Relaxed structures: HfGe2

Films of HfGe2 with (001) faces were cut to different thicknesses. Each has the bulk's composition, and bare surfaces. The in-plane lattice was held at the bulk's, and all atoms relaxed.

The (001) surface of HfGe2 (Cmcm), 3.8 Å film, relaxed in PBEsol (GPAW):
6
Lattice="3.7834 0 0 -1.8917 7.3636 0 0 0 14.8799" pbc="T T F"
Ge 1.892 0.533 6.281
Ge 0 3.803 6.604
Hf 1.892 5.9 6.786
Hf 0 1.464 8.094
Ge 1.892 3.56 8.276
Ge 0 6.831 8.599

The (001) surface of HfGe2 (Cmcm), 5.6 Å film, relaxed in PBEsol (GPAW):
9
Lattice="3.7834 0 0 -1.8917 7.3636 0 0 0 16.7598" pbc="T T F"
Ge 1.892 0.667 6.405
Ge 0 3.783 6.506
Hf 1.892 5.943 6.563
Hf 0 1.538 8.38
Ge 1.892 3.723 8.38
Ge 0 6.456 8.38
Hf 1.892 5.943 10.196
Ge 0 3.783 10.254
Ge 1.892 0.667 10.355

The (001) surface of HfGe2 (Cmcm), 7.5 Å film, relaxed in PBEsol (GPAW):
12
Lattice="3.7834 0 0 -1.8917 7.3636 0 0 0 18.6398" pbc="T T F"
Ge 1.892 0.548 6.4
Ge 0 3.723 6.487
Hf 1.892 5.904 6.649
Hf 0 1.509 8.25
Ge 1.892 3.694 8.288
Ge 0 6.41 8.481
Ge 1.892 0.954 10.158
Ge 0 3.669 10.352
Hf 1.892 5.855 10.389
Hf 0 1.46 11.991
Ge 1.892 3.641 12.153
Ge 0 6.816 12.24

The (001) surface of HfGe2 (Cmcm), 9.4 Å film, relaxed in PBEsol (GPAW):
15
Lattice="3.7834 0 0 -1.8917 7.3636 0 0 0 20.5197" pbc="T T F"
Ge 1.892 0.612 6.372
Ge 0 3.753 6.473
Hf 1.892 5.915 6.642
Hf 0 1.537 8.297
Ge 1.892 3.704 8.304
Ge 0 6.519 8.439
Ge 1.892 0.986 10.26
Ge 0 3.687 10.26
Hf 1.892 5.841 10.26
Ge 0 6.519 12.081
Hf 0 1.537 12.222
Ge 1.892 3.704 12.215
Hf 1.892 5.915 13.878
Ge 0 3.753 14.047
Ge 1.892 0.612 14.148
